Relaxed structures: MgCdZn2Se4

One point defect at a time was put into MgCdZn2Se4: Se vacancy (next to 2 Cd and 2 Zn); Zn-on-Cd antisite; Se interstitial. The perfect cell has 32 atoms. Its lattice was held, and the atoms relaxed.

MgCdZn2Se4 (Pmm2), relaxed in r2SCAN+D4:
{"group": "Pmm2", "cell": {"a": 4.106, "b": 4.11, "c": 11.743}, "sites": [["Cd", "1a", 0, 0, 0.0067], ["Mg", "1d", 0.5, 0.5, 0.7389], ["Se", "1b", 0, 0.5, 0.146], ["Se", "1b", 0, 0.5, 0.6096], ["Se", "1c", 0.5, 0, 0.3771], ["Se", "1c", 0.5, 0, 0.8669], ["Zn", "1a", 0, 0, 0.4934], ["Zn", "1d", 0.5, 0.5, 0.2614]]}

A neutral Se vacancy (next to 2 Cd and 2 Zn) in MgCdZn2Se4 (Pmm2), 32-atom cell, relaxed in HSE06:
{"group": "Fmm2", "cell": {"a": 8.288, "b": 16.565, "c": 23.62}, "sites": [["Cd", "8b", 0.25, 0.25, 0.2537], ["Cd", "8d", 0.1741, 0, 0.2344], ["Mg", "8c", 0, 0.1225, 0.8766], ["Mg", "8c", 0, 0.1252, 0.3797], ["Se", "4a", 0, 0, 0.4465], ["Se", "4a", 0, 0, 0.6874], ["Se", "4a", 0, 0, 0.9447], ["Se", "8c", 0, 0.2459, 0.682], ["Se", "8c", 0, 0.248, 0.9442], ["Se", "16e", 0.2465, 0.1187, 0.3149], ["Se", "16e", 0.2473, 0.1246, 0.5635], ["Zn", "8b", 0.25, 0.25, 0.0023], ["Zn", "8c", 0, 0.1181, 0.6266], ["Zn", "8c", 0, 0.1479, 0.1129], ["Zn", "8d", 0.2472, 0, 0.003]]}

A neutral Se vacancy (next to 2 Cd and 2 Zn) in MgCdZn2Se4 (Pmm2), 32-atom cell, relaxed in PBEsol:
{"group": "Fmm2", "cell": {"a": 8.208, "b": 16.396, "c": 23.436}, "sites": [["Cd", "8b", 0.25, 0.25, 0.2537], ["Cd", "8d", 0.1736, 0, 0.2312], ["Mg", "8c", 0, 0.1223, 0.8762], ["Mg", "8c", 0, 0.1251, 0.3796], ["Se", "4a", 0, 0, 0.4476], ["Se", "4a", 0, 0, 0.6873], ["Se", "4a", 0, 0, 0.9458], ["Se", "8c", 0, 0.2457, 0.6821], ["Se", "8c", 0, 0.2478, 0.9453], ["Se", "16e", 0.2459, 0.1166, 0.3131], ["Se", "16e", 0.2474, 0.1243, 0.5642], ["Zn", "8b", 0.25, 0.25, 0.0035], ["Zn", "8c", 0, 0.1185, 0.6263], ["Zn", "8c", 0, 0.1455, 0.1147], ["Zn", "8d", 0.2473, 0, 0.0039]]}

A neutral Se vacancy (next to 2 Cd and 2 Zn) in MgCdZn2Se4 (Pmm2), 32-atom cell, relaxed in r2SCAN:
{"group": "Fmm2", "cell": {"a": 8.252, "b": 16.488, "c": 23.565}, "sites": [["Cd", "8b", 0.25, 0.25, 0.2537], ["Cd", "8d", 0.1729, 0, 0.2327], ["Mg", "8c", 0, 0.1224, 0.8767], ["Mg", "8c", 0, 0.125, 0.3799], ["Se", "4a", 0, 0, 0.4472], ["Se", "4a", 0, 0, 0.687], ["Se", "4a", 0, 0, 0.9454], ["Se", "8c", 0, 0.2459, 0.6815], ["Se", "8c", 0, 0.248, 0.9449], ["Se", "16e", 0.2464, 0.1179, 0.3146], ["Se", "16e", 0.2475, 0.1244, 0.5638], ["Zn", "8b", 0.25, 0.25, 0.0028], ["Zn", "8c", 0, 0.1182, 0.6263], ["Zn", "8c", 0, 0.1475, 0.113], ["Zn", "8d", 0.2472, 0, 0.0034]]}

A neutral Se vacancy (next to 2 Cd and 2 Zn) in MgCdZn2Se4 (Pmm2), 32-atom cell, relaxed in r2SCAN+D4:
{"group": "Fmm2", "cell": {"a": 8.221, "b": 16.424, "c": 23.486}, "sites": [["Cd", "8b", 0.25, 0.25, 0.254], ["Cd", "8d", 0.1731, 0, 0.2314], ["Mg", "8c", 0, 0.1222, 0.8766], ["Mg", "8c", 0, 0.1249, 0.3797], ["Se", "4a", 0, 0, 0.4472], ["Se", "4a", 0, 0, 0.6871], ["Se", "4a", 0, 0, 0.9454], ["Se", "8c", 0, 0.2462, 0.6818], ["Se", "8c", 0, 0.248, 0.9448], ["Se", "16e", 0.2463, 0.1171, 0.3143], ["Se", "16e", 0.2475, 0.1243, 0.564], ["Zn", "8b", 0.25, 0.25, 0.003], ["Zn", "8c", 0, 0.1185, 0.6263], ["Zn", "8c", 0, 0.1459, 0.114], ["Zn", "8d", 0.2473, 0, 0.0035]]}

A neutral Zn-on-Cd antisite in MgCdZn2Se4 (Pmm2), 32-atom cell, relaxed in HSE06:
{"group": "Fmm2", "cell": {"a": 8.288, "b": 16.565, "c": 23.62}, "sites": [["Cd", "4a", 0, 0, 0.4972], ["Cd", "8c", 0, 0.2476, 0.9972], ["Mg", "16e", 0.2475, 0.1242, 0.1287], ["Se", "8b", 0.25, 0.25, 0.1935], ["Se", "8b", 0.25, 0.25, 0.428], ["Se", "8c", 0, 0.1175, 0.0622], ["Se", "8c", 0, 0.1243, 0.3128], ["Se", "8c", 0, 0.1248, 0.8115], ["Se", "8c", 0, 0.1264, 0.5661], ["Se", "8d", 0.239, 0, 0.9319], ["Se", "8d", 0.2493, 0, 0.1942], ["Zn", "4a", 0, 0, 0.2534], ["Zn", "4a", 0, 0, 0.7525], ["Zn", "4a", 0, 0, 0.9964], ["Zn", "8c", 0, 0.2497, 0.253], ["Zn", "16e", 0.2482, 0.1238, 0.8711]]}

A neutral Zn-on-Cd antisite in MgCdZn2Se4 (Pmm2), 32-atom cell, relaxed in PBEsol:
{"group": "Fmm2", "cell": {"a": 8.208, "b": 16.396, "c": 23.436}, "sites": [["Cd", "4a", 0, 0, 0.4966], ["Cd", "8c", 0, 0.2475, 0.9966], ["Mg", "16e", 0.247, 0.1242, 0.1288], ["Se", "8b", 0.25, 0.25, 0.1948], ["Se", "8b", 0.25, 0.25, 0.4273], ["Se", "8c", 0, 0.1169, 0.0611], ["Se", "8c", 0, 0.1242, 0.3131], ["Se", "8c", 0, 0.1248, 0.8119], ["Se", "8c", 0, 0.1265, 0.5654], ["Se", "8d", 0.2387, 0, 0.9314], ["Se", "8d", 0.2492, 0, 0.1954], ["Zn", "4a", 0, 0, 0.2541], ["Zn", "4a", 0, 0, 0.7532], ["Zn", "4a", 0, 0, 0.9953], ["Zn", "8c", 0, 0.2497, 0.2538], ["Zn", "16e", 0.2483, 0.1237, 0.871]]}

A neutral Zn-on-Cd antisite in MgCdZn2Se4 (Pmm2), 32-atom cell, relaxed in r2SCAN:
{"group": "Fmm2", "cell": {"a": 8.252, "b": 16.488, "c": 23.565}, "sites": [["Cd", "4a", 0, 0, 0.4968], ["Cd", "8c", 0, 0.2475, 0.9968], ["Mg", "16e", 0.2473, 0.1242, 0.129], ["Se", "8b", 0.25, 0.25, 0.1942], ["Se", "8b", 0.25, 0.25, 0.4272], ["Se", "8c", 0, 0.117, 0.0619], ["Se", "8c", 0, 0.1241, 0.3129], ["Se", "8c", 0, 0.1247, 0.8116], ["Se", "8c", 0, 0.1265, 0.5662], ["Se", "8d", 0.2382, 0, 0.9315], ["Se", "8d", 0.2492, 0, 0.1949], ["Zn", "4a", 0, 0, 0.2538], ["Zn", "4a", 0, 0, 0.7528], ["Zn", "4a", 0, 0, 0.996], ["Zn", "8c", 0, 0.2497, 0.2535], ["Zn", "16e", 0.2481, 0.1236, 0.8709]]}

A neutral Zn-on-Cd antisite in MgCdZn2Se4 (Pmm2), 32-atom cell, relaxed in r2SCAN+D4:
{"group": "Fmm2", "cell": {"a": 8.221, "b": 16.424, "c": 23.486}, "sites": [["Cd", "4a", 0, 0, 0.4968], ["Cd", "8c", 0, 0.2475, 0.9968], ["Mg", "16e", 0.2471, 0.1242, 0.129], ["Se", "8b", 0.25, 0.25, 0.1942], ["Se", "8b", 0.25, 0.25, 0.4271], ["Se", "8c", 0, 0.117, 0.062], ["Se", "8c", 0, 0.1241, 0.3129], ["Se", "8c", 0, 0.1247, 0.8116], ["Se", "8c", 0, 0.1265, 0.5663], ["Se", "8d", 0.2381, 0, 0.9315], ["Se", "8d", 0.2492, 0, 0.1948], ["Zn", "4a", 0, 0, 0.2537], ["Zn", "4a", 0, 0, 0.7528], ["Zn", "4a", 0, 0, 0.996], ["Zn", "8c", 0, 0.2497, 0.2535], ["Zn", "16e", 0.2481, 0.1236, 0.8708]]}

A neutral Se interstitial in MgCdZn2Se4 (Pmm2), 32-atom cell, relaxed in HSE06:
{"group": "Fmm2", "cell": {"a": 8.288, "b": 16.565, "c": 23.62}, "sites": [["Cd", "8c", 0, 0.1186, 0.6162], ["Cd", "8c", 0, 0.1462, 0.1026], ["Mg", "8b", 0.25, 0.25, 0.2501], ["Mg", "8d", 0.2484, 0, 0.2518], ["Se", "4a", 0, 0, 0.4297], ["Se", "4a", 0, 0, 0.6882], ["Se", "4a", 0, 0, 0.931], ["Se", "8c", 0, 0.0723, 0.1993], ["Se", "8c", 0, 0.2404, 0.6858], ["Se", "8c", 0, 0.2496, 0.4303], ["Se", "16e", 0.2417, 0.1256, 0.5436], ["Se", "16e", 0.2459, 0.1259, 0.8165], ["Zn", "8b", 0.25, 0.25, 0.4856], ["Zn", "8c", 0, 0.1251, 0.3715], ["Zn", "8c", 0, 0.1258, 0.8738], ["Zn", "8d", 0.2497, 0, 0.9865]]}

A neutral Se interstitial in MgCdZn2Se4 (Pmm2), 32-atom cell, relaxed in PBEsol:
{"group": "Fmm2", "cell": {"a": 8.208, "b": 16.396, "c": 23.436}, "sites": [["Cd", "8c", 0, 0.1182, 0.6151], ["Cd", "8c", 0, 0.1455, 0.1021], ["Mg", "8b", 0.25, 0.25, 0.2503], ["Mg", "8d", 0.2479, 0, 0.2518], ["Se", "4a", 0, 0, 0.4297], ["Se", "4a", 0, 0, 0.6875], ["Se", "4a", 0, 0, 0.9311], ["Se", "8c", 0, 0.0745, 0.1999], ["Se", "8c", 0, 0.2402, 0.6851], ["Se", "8c", 0, 0.2494, 0.4306], ["Se", "16e", 0.2415, 0.1255, 0.5428], ["Se", "16e", 0.2457, 0.1258, 0.8176], ["Zn", "8b", 0.25, 0.25, 0.4856], ["Zn", "8c", 0, 0.1252, 0.3719], ["Zn", "8c", 0, 0.1259, 0.8746], ["Zn", "8d", 0.2498, 0, 0.9861]]}

A neutral Se interstitial in MgCdZn2Se4 (Pmm2), 32-atom cell, relaxed in r2SCAN:
{"group": "Fmm2", "cell": {"a": 8.252, "b": 16.488, "c": 23.565}, "sites": [["Cd", "8c", 0, 0.1174, 0.6155], ["Cd", "8c", 0, 0.1487, 0.1022], ["Mg", "8b", 0.25, 0.25, 0.2508], ["Mg", "8d", 0.2465, 0, 0.2518], ["Se", "4a", 0, 0, 0.43], ["Se", "4a", 0, 0, 0.6888], ["Se", "4a", 0, 0, 0.931], ["Se", "8c", 0, 0.073, 0.1985], ["Se", "8c", 0, 0.2388, 0.6863], ["Se", "8c", 0, 0.2498, 0.4303], ["Se", "16e", 0.2418, 0.1257, 0.5429], ["Se", "16e", 0.2462, 0.1257, 0.8173], ["Zn", "8b", 0.25, 0.25, 0.4852], ["Zn", "8c", 0, 0.1251, 0.372], ["Zn", "8c", 0, 0.1255, 0.8741], ["Zn", "8d", 0.2493, 0, 0.9862]]}

A neutral Se interstitial in MgCdZn2Se4 (Pmm2), 32-atom cell, relaxed in r2SCAN+D4:
{"group": "Fmm2", "cell": {"a": 8.221, "b": 16.424, "c": 23.486}, "sites": [["Cd", "8c", 0, 0.117, 0.6155], ["Cd", "8c", 0, 0.1493, 0.1021], ["Mg", "8b", 0.25, 0.25, 0.2508], ["Mg", "8d", 0.246, 0, 0.2519], ["Se", "4a", 0, 0, 0.4299], ["Se", "4a", 0, 0, 0.6892], ["Se", "4a", 0, 0, 0.931], ["Se", "8c", 0, 0.0733, 0.1984], ["Se", "8c", 0, 0.2385, 0.6863], ["Se", "8c", 0, 0.2498, 0.4303], ["Se", "16e", 0.2416, 0.1256, 0.5429], ["Se", "16e", 0.2462, 0.1257, 0.8173], ["Zn", "8b", 0.25, 0.25, 0.4852], ["Zn", "8c", 0, 0.1251, 0.372], ["Zn", "8c", 0, 0.1255, 0.8741], ["Zn", "8d", 0.2493, 0, 0.9862]]}
